Relaxed structures: InGa3N4

In InGa3N4, every In atom was replaced by Al or Y. Each began in the structure of InGa3N4, and the atoms and the lattice relaxed within its symmetry.

AlGa3N4 (Pc), relaxed in PBE (VASP):
{"group": "Pc", "cell": {"a": 6.097, "b": 5.534, "c": 6.097, "beta": 116.8}, "sites": [["Al", "2a", 0.4997, 0.418, 0.5011], ["Ga", "2a", 0.2515, 0.0843, 0.7503], ["Ga", "2a", 0.7473, 0.085, 0.2507], ["Ga", "2a", 0.9992, 0.4174, 0.0003], ["N", "2a", 0.195, 0.4205, 0.8167], ["N", "2a", 0.4403, 0.0924, 0.5586], ["N", "2a", 0.6786, 0.4217, 0.3096], ["N", "2a", 0.9384, 0.0825, 0.0626]]}

YGa3N4 (Pc), relaxed in PBE (VASP):
{"group": "Pc", "cell": {"a": 6.269, "b": 5.876, "c": 6.283, "beta": 114.49}, "sites": [["Ga", "2a", 0.2372, 0.0758, 0.7499], ["Ga", "2a", 0.7555, 0.0945, 0.2534], ["Ga", "2a", 0.9992, 0.4158, 0.9873], ["N", "2a", 0.1811, 0.4059, 0.7746], ["N", "2a", 0.4307, 0.0264, 0.5746], ["N", "2a", 0.719, 0.4062, 0.3326], ["N", "2a", 0.9362, 0.0908, 0.0536], ["Y", "2a", 0.4911, 0.396, 0.524]]}

YGa3N4 (Pc), held on the lattice of InGa3N4, relaxed in PBE (VASP):
{"group": "Pc", "cell": {"a": 6.323, "b": 5.734, "c": 6.298, "beta": 116.68}, "sites": [["Ga", "2a", 0.0005, 0.4128, 0.9904], ["Ga", "2a", 0.2384, 0.0821, 0.7558], ["Ga", "2a", 0.7588, 0.0943, 0.2524], ["N", "2a", 0.173, 0.409, 0.7852], ["N", "2a", 0.4286, 0.0239, 0.5861], ["N", "2a", 0.7182, 0.4121, 0.3188], ["N", "2a", 0.9358, 0.0857, 0.0577], ["Y", "2a", 0.4968, 0.3874, 0.5037]]}
